Computed properties of Ti2Fe3Pt4 (C2/m)

The starting structure is a calculated one from the Alexandria database (agm005666823).

How was it computed?
Structure relaxed by PBEsol in a DFT program. Also run on that structure: the hybrid HSE06. Relaxed separately: the machine-learned potential MACE-MPA-0 and r2SCAN.

Computing times, on virtual CPUs of a shared AMD EPYC server
Method | k-points | One run
PBEsol | 9×9×4 | 2 min on 1 CPU
r2SCAN | 9×9×4 | 56 s on 2 CPUs
HISS | 9×9×4 | 66 s on 16 CPUs
HSE06 | 9×9×4 | 1.9 min on 16 CPUs
MACE-MPA-0 | n/a | under 1 s on 1 CPU
PBEsol+DMFT (w2dynamics) | 10×10×4 | not given
One run is the wall time to compute the 9-atom cell from scratch, at fixed geometry with those k-points, plus any analysis of its bands, orbitals and charges, which differs between methods. DMFT's k-points and times are for primitive cells, which can have fewer atoms, and one run covers its bands and all the iterations of its loop.

HSE06 tends to make a metal's bands too wide and its moments too large, so a GGA is often nearer to measurement. The density of states is a broadened average over interpolated bands, and can be 20% or more from the value at the Fermi level itself. Bulk Ti2Fe3Pt4 was computed with parallel spins. At its relaxed geometry under PBEsol, the lower of two antiparallel starts ends about 50 meV per magnetic atom higher, and no other order was tried.

Where are the atoms?
The crystal is monoclinic (C2/m). Its primitive cell in fractional coordinates:
a, b, c = 4.664, 4.664, 8.05 Å; α, β, γ = 106.29°, 106.29°, 48.17°
Ti 0.3329 0.3329 0.7796
Ti 0.6671 0.6671 0.2204
Fe 0 0 0
Fe 0.3375 0.3375 0.451
Fe 0.6625 0.6625 0.549
Pt 0.0084 0.0084 0.3363
Pt 0.9916 0.9916 0.6637
Pt 0.3328 0.3328 0.1131
Pt 0.6672 0.6672 0.8869

What does the calculation predict?
Property | PBEsol | HSE06 | MACE-MPA-0 | r2SCAN
Formation energy (eV/atom) | −0.546 | n/a | −0.552 | −0.617
Spin moment per atom (μB) | 0.83 | 1.04 | n/a | 0.95
Volume per atom (Å³) | 13.80 | n/a | 14.49 | 14.32
Bulk modulus (GPa) | 218 | n/a | 190 | 204
Density of states at E_F (states/eV per atom) | 0.81 | 0.32 | n/a | 0.60
Shear modulus (GPa) | 94 | n/a | 79 | 80
Debye temperature from elasticity (K) | 360 | n/a | 333 | 336

It has no band gap in PBEsol. It has none in HISS or HSE06 either. Dynamical mean-field theory (PBEsol+DMFT in w2dynamics; U = 6.6 eV and J = 0.82 eV on Fe d; U = 3.7 eV and J = 0.57 eV on Ti d) describes the paramagnet at 600 K. Such results depend on U and J. The paramagnet is a bad metal, in which d electrons of Fe scatter too strongly to form quasiparticles, so it has no mass enhancement. It has unscreened d moments of up to 2.1 μB.

What is known of its stability?
At 0 K, PBEsol finds no imaginary vibration at the zone centre.